Relaxed structures: CuCNS

Shear strain was applied to CuCNS between [0001] and [1-100]. The strain is the decrease of the right angle between them, in hundredths of a radian. Only the atoms relaxed in the strained cells.

CuCNS (P63mc), +1.8% shear strain between [0001] and [1-100], relaxed in r2SCAN:
{"group": "Cm", "cell": {"a": 6.562, "b": 3.789, "c": 10.914, "beta": 91.03}, "sites": [["C", "2a", 0.1659, 0.5, 0.2797], ["C", "2a", 0.3326, 0, 0.7797], ["Cu", "2a", 0.1676, 0.5, 0.0004], ["Cu", "2a", 0.3341, 0, 0.5004], ["N", "2a", 0.1682, 0.5, 0.173], ["N", "2a", 0.3349, 0, 0.673], ["S", "2a", 0.165, 0.5, 0.4319], ["S", "2a", 0.3317, 0, 0.9319]]}

CuCNS (P63mc), +1.8% shear strain between [0001] and [1-100], relaxed in PBEsol:
{"group": "Cm", "cell": {"a": 6.51, "b": 3.758, "c": 10.858, "beta": 91.03}, "sites": [["C", "2a", 0.1658, 0.5, 0.2798], ["C", "2a", 0.3326, 0, 0.7798], ["Cu", "2a", 0.1676, 0.5, 0.0002], ["Cu", "2a", 0.334, 0, 0.5002], ["N", "2a", 0.1682, 0.5, 0.1719], ["N", "2a", 0.3348, 0, 0.6719], ["S", "2a", 0.1651, 0.5, 0.4332], ["S", "2a", 0.3319, 0, 0.9332]]}

CuCNS (P63mc), +3.6% shear strain between [0001] and [1-100], relaxed in r2SCAN:
{"group": "Cm", "cell": {"a": 6.563, "b": 3.789, "c": 10.916, "beta": 92.06}, "sites": [["C", "2a", 0.1651, 0.5, 0.2797], ["C", "2a", 0.3318, 0, 0.7797], ["Cu", "2a", 0.1683, 0.5, 0.0005], ["Cu", "2a", 0.3351, 0, 0.5005], ["N", "2a", 0.1697, 0.5, 0.1731], ["N", "2a", 0.3364, 0, 0.6731], ["S", "2a", 0.1636, 0.5, 0.4319], ["S", "2a", 0.3299, 0, 0.9319]]}

CuCNS (P63mc), +3.6% shear strain between [0001] and [1-100], relaxed in PBEsol:
{"group": "Cm", "cell": {"a": 6.511, "b": 3.758, "c": 10.86, "beta": 92.06}, "sites": [["C", "2a", 0.1651, 0.5, 0.2798], ["C", "2a", 0.3318, 0, 0.7798], ["Cu", "2a", 0.1683, 0.5, 0.0003], ["Cu", "2a", 0.335, 0, 0.5003], ["N", "2a", 0.1696, 0.5, 0.172], ["N", "2a", 0.3364, 0, 0.672], ["S", "2a", 0.1637, 0.5, 0.4331], ["S", "2a", 0.3302, 0, 0.9331]]}

CuCNS (P63mc), +5.4% shear strain between [0001] and [1-100], relaxed in r2SCAN:
{"group": "Cm", "cell": {"a": 6.564, "b": 3.789, "c": 10.918, "beta": 93.09}, "sites": [["C", "2a", 0.1644, 0.5, 0.2796], ["C", "2a", 0.331, 0, 0.7796], ["Cu", "2a", 0.1691, 0.5, 0.0005], ["Cu", "2a", 0.336, 0, 0.5005], ["N", "2a", 0.1711, 0.5, 0.1732], ["N", "2a", 0.338, 0, 0.6732], ["S", "2a", 0.1621, 0.5, 0.4317], ["S", "2a", 0.3282, 0, 0.9317]]}

CuCNS (P63mc), +5.4% shear strain between [0001] and [1-100], relaxed in PBEsol:
{"group": "Cm", "cell": {"a": 6.512, "b": 3.758, "c": 10.862, "beta": 93.09}, "sites": [["C", "2a", 0.1643, 0.5, 0.2797], ["C", "2a", 0.331, 0, 0.7797], ["Cu", "2a", 0.169, 0.5, 0.0003], ["Cu", "2a", 0.3358, 0, 0.5003], ["N", "2a", 0.1711, 0.5, 0.1721], ["N", "2a", 0.3379, 0, 0.6721], ["S", "2a", 0.1623, 0.5, 0.433], ["S", "2a", 0.3286, 0, 0.933]]}
